Relaxed structures: RbDyO2

In RbDyO2, every Rb atom was replaced by Na, K or Cs. Each began in the structure of RbDyO2, and the atoms and the lattice relaxed within its symmetry.

RbDyO2 (R-3m), spin-polarized, relaxed in PBEsol (VASP):
{"group": "R-3m", "cell": {"a": 3.466, "c": 19.337}, "sites": [["Dy", "3b", 0, 0, 0.5], ["O", "6c", 0, 0, 0.2257], ["Rb", "3a", 0, 0, 0]]}

RbDyO2 (R-3m), spin-polarized, relaxed in r2SCAN (VASP):
{"group": "R-3m", "cell": {"a": 3.486, "c": 19.548}, "sites": [["Dy", "3b", 0, 0, 0.5], ["O", "6c", 0, 0, 0.2256], ["Rb", "3a", 0, 0, 0]]}

NaDyO2 (R-3m), spin-polarized, relaxed in PBEsol (VASP):
{"group": "R-3m", "cell": {"a": 3.387, "c": 16.517}, "sites": [["Dy", "3b", 0, 0, 0.5], ["Na", "3a", 0, 0, 0], ["O", "6c", 0, 0, 0.2376]]}

NaDyO2 (R-3m), spin-polarized, relaxed in r2SCAN (VASP):
{"group": "R-3m", "cell": {"a": 3.4, "c": 16.484}, "sites": [["Dy", "3b", 0, 0, 0.5], ["Na", "3a", 0, 0, 0], ["O", "6c", 0, 0, 0.2384]]}

KDyO2 (R-3m), spin-polarized, relaxed in PBEsol (VASP):
{"group": "R-3m", "cell": {"a": 3.44, "c": 18.465}, "sites": [["Dy", "3b", 0, 0, 0.5], ["K", "3a", 0, 0, 0], ["O", "6c", 0, 0, 0.2291]]}

KDyO2 (R-3m), spin-polarized, relaxed in r2SCAN (VASP):
{"group": "R-3m", "cell": {"a": 3.459, "c": 18.611}, "sites": [["Dy", "3b", 0, 0, 0.5], ["K", "3a", 0, 0, 0], ["O", "6c", 0, 0, 0.2291]]}

CsDyO2 (R-3m), spin-polarized, relaxed in r2SCAN (VASP):
{"group": "R-3m", "cell": {"a": 3.54, "c": 20.565}, "sites": [["Cs", "3a", 0, 0, 0], ["Dy", "3b", 0, 0, 0.5], ["O", "6c", 0, 0, 0.2216]]}

CsDyO2 (R-3m), held on the lattice of RbDyO2, spin-polarized, relaxed in PBEsol (VASP):
{"group": "R-3m", "cell": {"a": 3.466, "c": 19.336}, "sites": [["Cs", "3a", 0, 0, 0], ["Dy", "3b", 0, 0, 0.5], ["O", "6c", 0, 0, 0.2233]]}

CsDyO2 (R-3m), held on the lattice of RbDyO2, spin-polarized, relaxed in r2SCAN (VASP):
{"group": "R-3m", "cell": {"a": 3.486, "c": 19.547}, "sites": [["Cs", "3a", 0, 0, 0], ["Dy", "3b", 0, 0, 0.5], ["O", "6c", 0, 0, 0.2231]]}
